Relaxed structures: BaSrRu2O6

A uniaxial stress strained BaSrRu2O6 along [110]. Positive strain is tensile. The atoms and the rest of the lattice relaxed, so that the only stress is the imposed one.

BaSrRu2O6 (P4/mmm), spin-polarized, unstable to distortion according to a learned potential, relaxed in PBE (Quantum ESPRESSO):
{"group": "P4/mmm", "cell": {"a": 4.006, "c": 8.007}, "sites": [["Ba", "1c", 0.5, 0.5, 0], ["O", "1a", 0, 0, 0], ["O", "1b", 0, 0, 0.5], ["O", "4i", 0, 0.5, 0.2599], ["Ru", "2g", 0, 0, 0.253], ["Sr", "1d", 0.5, 0.5, 0.5]]}

BaSrRu2O6 (P4/mmm), -2% uniaxial strain along [110], spin-polarized, relaxed in PBE (Quantum ESPRESSO):
{"group": "Cmmm", "cell": {"a": 5.553, "b": 5.712, "c": 8.033}, "sites": [["Ba", "2b", 0, 0.5, 0], ["O", "2a", 0, 0, 0], ["O", "2d", 0, 0, 0.5], ["O", "8m", 0.25, 0.25, 0.2599], ["Ru", "4k", 0, 0, 0.253], ["Sr", "2c", 0, 0.5, 0.5]]}

BaSrRu2O6 (P4/mmm), -1% uniaxial strain along [110], spin-polarized, relaxed in PBE (Quantum ESPRESSO):
{"group": "Cmmm", "cell": {"a": 5.61, "b": 5.688, "c": 8.021}, "sites": [["Ba", "2b", 0, 0.5, 0], ["O", "2a", 0, 0, 0], ["O", "2d", 0, 0, 0.5], ["O", "8m", 0.25, 0.25, 0.2599], ["Ru", "4k", 0, 0, 0.253], ["Sr", "2c", 0, 0.5, 0.5]]}

BaSrRu2O6 (P4/mmm), +1% uniaxial strain along [110], spin-polarized, relaxed in PBE (Quantum ESPRESSO):
{"group": "Cmmm", "cell": {"a": 5.645, "b": 5.723, "c": 7.993}, "sites": [["Ba", "2b", 0, 0.5, 0], ["O", "2a", 0, 0, 0], ["O", "2d", 0, 0, 0.5], ["O", "8m", 0.25, 0.25, 0.2598], ["Ru", "4k", 0, 0, 0.253], ["Sr", "2c", 0, 0.5, 0.5]]}

BaSrRu2O6 (P4/mmm), +2% uniaxial strain along [110], spin-polarized, relaxed in PBE (Quantum ESPRESSO):
{"group": "Cmmm", "cell": {"a": 5.625, "b": 5.78, "c": 7.979}, "sites": [["Ba", "2b", 0, 0.5, 0], ["O", "2a", 0, 0, 0], ["O", "2d", 0, 0, 0.5], ["O", "8m", 0.25, 0.25, 0.2598], ["Ru", "4k", 0, 0, 0.253], ["Sr", "2c", 0, 0.5, 0.5]]}

BaSrRu2O6 (P4/mmm), +2% uniaxial strain along [110], other dimensions held, spin-polarized, relaxed in PBE (Quantum ESPRESSO):
{"group": "Cmmm", "cell": {"a": 5.666, "b": 5.78, "c": 8.005}, "sites": [["Ba", "2b", 0, 0.5, 0], ["O", "2a", 0, 0, 0], ["O", "2d", 0, 0, 0.5], ["O", "8m", 0.25, 0.25, 0.2597], ["Ru", "4k", 0, 0, 0.2531], ["Sr", "2c", 0, 0.5, 0.5]]}
